Relaxed structures: InPS

In InPS, every S atom was replaced by O or Te. Each began in the structure of InPS, and the atoms and the lattice relaxed within its symmetry.

InPS (C2/m), relaxed in optB88-vdW (SIESTA):
{"group": "C2/m", "cell": {"a": 12.056, "b": 3.68, "c": 7.709, "beta": 113.92}, "sites": [["In", "4i", 0.1791, 0, 0.1215], ["P", "4i", 0.1794, 0, 0.4537], ["S", "4i", 0.099, 0.5, 0.8718]]}

InPO (C2/m), unstable to distortion according to a learned potential, relaxed in rev-vdW-DF2 (VASP):
{"group": "C2/m", "cell": {"a": 9.74, "b": 3.382, "c": 8.051, "beta": 118.65}, "sites": [["In", "4i", 0.1979, 0, 0.1309], ["O", "4i", 0.1181, 0.5, 0.9461], ["P", "4i", 0.164, 0, 0.425]]}

InPTe (C2/m), relaxed in rev-vdW-DF2 (VASP):
{"group": "C2/m", "cell": {"a": 13.014, "b": 4.009, "c": 7.73, "beta": 122.13}, "sites": [["In", "4i", 0.1803, 0, 0.1117], ["P", "4i", 0.1856, 0, 0.4443], ["Te", "4i", 0.072, 0.5, 0.8048]]}

InPTe (C2/m), relaxed in optB88-vdW (SIESTA):
{"group": "C2/m", "cell": {"a": 13.41, "b": 4.073, "c": 7.87, "beta": 122.26}, "sites": [["In", "4i", 0.1825, 0, 0.1136], ["P", "4i", 0.1861, 0, 0.443], ["Te", "4i", 0.0759, 0.5, 0.8106]]}
